Relaxed structures: La2ScGaO6

Hydrostatic pressure was applied to La2ScGaO6. The atoms and the lattice relaxed at each pressure.

La2ScGaO6 (Fm-3m), at 5 GPa, relaxed in PBEsol (VASP):
{"group": "Fm-3m", "cell": {"a": 7.819}, "sites": [["Ga", "4a", 0, 0, 0], ["La", "8c", 0.25, 0.25, 0.25], ["O", "24e", 0, 0, 0.2445], ["Sc", "4b", 0, 0, 0.5]]}

La2ScGaO6 (Fm-3m), at 10 GPa, relaxed in PBEsol (VASP):
{"group": "Fm-3m", "cell": {"a": 7.759}, "sites": [["Ga", "4a", 0, 0, 0], ["La", "8c", 0.25, 0.25, 0.25], ["O", "24e", 0, 0, 0.2445], ["Sc", "4b", 0, 0, 0.5]]}

La2ScGaO6 (Fm-3m), at 15 GPa, relaxed in PBEsol (VASP):
{"group": "Fm-3m", "cell": {"a": 7.705}, "sites": [["Ga", "4a", 0, 0, 0], ["La", "8c", 0.25, 0.25, 0.25], ["O", "24e", 0, 0, 0.2445], ["Sc", "4b", 0, 0, 0.5]]}

La2ScGaO6 (Fm-3m), at 20 GPa, relaxed in PBEsol (VASP):
{"group": "Fm-3m", "cell": {"a": 7.655}, "sites": [["Ga", "4a", 0, 0, 0], ["La", "8c", 0.25, 0.25, 0.25], ["O", "24e", 0, 0, 0.2445], ["Sc", "4b", 0, 0, 0.5]]}
